Relaxed structures: SnTe5

The outermost plane of Te on both faces of a (100) film of SnTe5 was replaced by S or Se. The film has 12 atoms in its cell. They relaxed, at the in-plane lattice that an earlier step gave it.

A (100) film of SnTe5, about 11 Å thick, relaxed in PBEsol (our DFT code):
12
Lattice="4.2915 0 0 0 7.9441 0 0 0 22.1656" pbc="T T F"
Te 0 5.277 6.729
Te 2.146 0.928 6.796
Te 2.146 3.736 8.324
Sn 0 7.645 8.414
Te 0 2.317 10.064
Te 2.146 6.241 10.152
Te 2.146 0.7 12.014
Te 0 4.625 12.102
Te 2.146 3.206 13.841
Sn 0 7.241 13.752
Te 0 1.665 15.437
Te 2.146 6.014 15.37

A (100) film of SnTe5, about 11 Å thick, relaxed in SOGGA (VASP):
12
Lattice="4.2915 0 0 0 7.9441 0 0 0 22.1656" pbc="T T F"
Te 0 5.279 6.802
Te 2.146 0.921 6.888
Te 2.146 3.722 8.37
Sn 0 7.63 8.486
Te 0 2.306 10.092
Te 2.146 6.223 10.19
Te 2.146 0.718 11.976
Te 0 4.636 12.074
Sn 0 7.255 13.679
Te 2.146 3.22 13.795
Te 2.146 6.021 15.277
Te 0 1.662 15.363

A (100) film of SnTe5, about 11 Å thick, relaxed in r2SCAN (our DFT code):
12
Lattice="4.2915 0 0 0 7.9441 0 0 0 22.1656" pbc="T T F"
Te 2.146 0.919 6.537
Te 0 5.286 6.583
Te 2.146 3.799 8.2
Sn 0 7.741 8.222
Te 0 2.339 9.91
Te 2.146 6.367 10.001
Te 2.146 0.575 12.165
Te 0 4.602 12.255
Sn 0 7.144 13.944
Te 2.146 3.143 13.966
Te 0 1.656 15.583
Te 2.146 6.022 15.629

A (100) film of SnTe5, about 11 Å thick, relaxed in LDA (SIESTA):
12
Lattice="4.2915 0 0 0 7.9441 0 0 0 22.1656" pbc="T T F"
Te 0 5.274 6.713
Te 2.146 0.857 6.787
Te 2.146 3.699 8.303
Sn 0 7.619 8.428
Te 0 2.292 10.059
Te 2.146 6.221 10.17
Te 2.146 0.72 11.996
Te 0 4.65 12.107
Sn 0 7.266 13.737
Te 2.146 3.243 13.862
Te 2.146 6.084 15.379
Te 0 1.668 15.453

A (100) film of SnTe5, about 11 Å thick, with S for the outermost Te, relaxed in PBEsol (our DFT code):
12
Lattice="4.2915 0 0 0 7.9441 0 0 0 21.7069" pbc="T T F"
S 2.146 7.762 6.996
S 0 4.81 7.127
Te 2.146 3.64 8.1
Sn 0 7.163 8.231
Te 0 2.095 9.598
Te 2.146 6.125 10.261
Te 2.146 0.817 11.446
Te 0 4.846 12.109
Sn 0 7.723 13.476
Te 2.146 3.301 13.607
S 0 2.131 14.58
S 2.146 7.123 14.71

A (100) film of SnTe5, about 11 Å thick, with S for the outermost Te, relaxed in SOGGA (VASP):
12
Lattice="4.2915 0 0 0 7.9441 0 0 0 21.7069" pbc="T T F"
S 2.146 7.748 7.074
S 0 4.805 7.194
Te 2.146 3.646 8.143
Sn 0 7.156 8.297
Te 0 2.101 9.621
Te 2.146 6.111 10.289
Te 2.146 0.831 11.418
Te 0 4.841 12.086
Sn 0 7.73 13.41
Te 2.146 3.296 13.564
S 0 2.136 14.512
S 2.146 7.137 14.633

A (100) film of SnTe5, about 11 Å thick, with S for the outermost Te, relaxed in r2SCAN (our DFT code):
12
Lattice="4.2915 0 0 0 7.9441 0 0 0 21.7069" pbc="T T F"
S 2.146 7.812 6.849
S 0 4.903 7.002
Te 2.146 3.646 7.994
Sn 0 7.222 8.101
Te 0 2.104 9.494
Te 2.146 6.207 10.183
Te 2.146 0.735 11.524
Te 0 4.838 12.213
Sn 0 7.663 13.606
Te 2.146 3.296 13.713
S 0 2.039 14.705
S 2.146 7.074 14.858

A (100) film of SnTe5, about 11 Å thick, with S for the outermost Te, relaxed in LDA (SIESTA):
12
Lattice="4.2915 0 0 0 7.9441 0 0 0 21.7069" pbc="T T F"
S 2.146 7.912 7.01
S 0 4.958 7.071
Te 2.146 3.688 8.048
Sn 0 7.263 8.253
Te 0 2.166 9.615
Te 2.146 6.132 10.216
Te 2.146 0.809 11.491
Te 0 4.775 12.092
Sn 0 7.622 13.454
Te 2.146 3.253 13.659
S 0 1.983 14.635
S 2.146 6.974 14.697

A (100) film of SnTe5, about 11 Å thick, with Se for the outermost Te, relaxed in PBEsol (our DFT code):
12
Lattice="4.2915 0 0 0 7.9441 0 0 0 21.7069" pbc="T T F"
Se 2.146 0.084 6.788
Se 0 4.998 6.934
Te 2.146 3.636 8.076
Sn 0 7.384 8.245
Te 0 2.188 9.69
Te 2.146 6.195 10.163
Te 2.146 0.747 11.543
Te 0 4.754 12.017
Sn 0 7.502 13.462
Te 2.146 3.306 13.631
Se 0 1.944 14.773
Se 2.146 6.857 14.919

A (100) film of SnTe5, about 11 Å thick, with Se for the outermost Te, relaxed in SOGGA (VASP):
12
Lattice="4.2915 0 0 0 7.9441 0 0 0 21.7069" pbc="T T F"
Se 2.146 0.033 6.862
Se 0 4.973 7.016
Te 2.146 3.622 8.128
Sn 0 7.363 8.317
Te 0 2.178 9.721
Te 2.146 6.172 10.195
Te 2.146 0.77 11.511
Te 0 4.764 11.986
Sn 0 7.522 13.39
Te 2.146 3.319 13.579
Se 0 1.969 14.691
Se 2.146 6.909 14.845

A (100) film of SnTe5, about 11 Å thick, with Se for the outermost Te, relaxed in r2SCAN (our DFT code):
12
Lattice="4.2915 0 0 0 7.9441 0 0 0 21.7069" pbc="T T F"
Se 2.146 0.133 6.621
Se 0 5.029 6.807
Te 2.146 3.656 8.002
Sn 0 7.419 8.082
Te 0 2.195 9.595
Te 2.146 6.276 10.076
Te 2.146 0.665 11.631
Te 0 4.747 12.111
Sn 0 7.467 13.625
Te 2.146 3.286 13.705
Se 0 1.913 14.899
Se 2.146 6.808 15.086

A (100) film of SnTe5, about 11 Å thick, with Se for the outermost Te, relaxed in LDA (SIESTA):
12
Lattice="4.2915 0 0 0 7.9441 0 0 0 21.7069" pbc="T T F"
Se 2.146 0.406 6.829
Se 0 5.158 6.849
Te 2.146 3.703 8.052
Sn 0 7.485 8.237
Te 0 2.267 9.731
Te 2.146 6.206 10.094
Te 2.146 0.736 11.613
Te 0 4.674 11.976
Sn 0 7.401 13.47
Te 2.146 3.238 13.655
Se 0 1.784 14.858
Se 2.146 6.535 14.877
